LaRuNiGa2 (P4/nmm)

The starting structure is a calculated one from the Open Quantum Materials Database.

How was it computed?
Structure relaxed by r2SCAN in our DFT code. Also run on that structure: the hybrid HSE06 (our DFT code). Relaxed separately: PBEsol (our DFT code) and the machine-learned potential MACE-MPA-0.

Computing times, on virtual CPUs of a shared AMD EPYC server
Method | k-points | One run
r2SCAN (our DFT code) | 7×7×3 | 45 s on 1 CPU
r2SCAN (GPAW) | 7×7×3 | not given
PBEsol (our DFT code) | 7×7×3 | 26 s on 1 CPU
MS-PBEl (VASP) | 7×7×3 | not given
r2SCAN+rVV10 (our DFT code) | 7×7×3 | 36 s on 1 CPU
HSE06 (our DFT code) | 7×7×3 | 56 s on 6 CPUs
MACE-MPA-0 | n/a | under 1 s on 1 CPU
One run is the wall time to compute the 10-atom cell from scratch, at fixed geometry with those k-points, plus any analysis of its bands, orbitals and charges, which differs between methods.

The properties listed below are for a state with no moment on Ni. HSE06 tends to make a metal's bands too wide and its moments too large, so a GGA is often nearer to measurement. The density of states is a broadened average over interpolated bands, and can be 20% or more from the value at the Fermi level itself.

Where are the atoms?
The crystal is tetragonal (P4/nmm). Its primitive cell in fractional coordinates:
a, b, c = 4.408, 4.408, 9.347 Å; α, β, γ = 90°, 90°, 90°
Ni 0.5 0 0.609
Ni 0 0.5 0.391
Ga 0 0 0.5
Ga 0.5 0.5 0.5
Ga 0.5 0 0.8698
Ga 0 0.5 0.1302
Ru 0 0 0
Ru 0.5 0.5 0
La 0.5 0 0.2277
La 0 0.5 0.7723

What is known of its stability?
At 0 K, MACE-MPA-0 finds almost no stiffness against one strain.

What does the calculation predict?
Formation energy (eV/atom): r2SCAN gives −0.527, PBEsol gives −0.488, MACE-MPA-0 gives −0.536
Volume per atom (Å³): r2SCAN gives 18.16, PBEsol gives 17.68, MACE-MPA-0 gives 18.57
Bulk modulus (GPa): PBEsol gives 111
Density of states at E_F (states/eV per atom): r2SCAN gives 0.71, HSE06 gives 0.49, PBEsol gives 0.82
Highest phonon at Γ (cm⁻¹): PBEsol gives 241, MACE-MPA-0 gives 214

It has no band gap in r2SCAN. It has none in HSE06 either.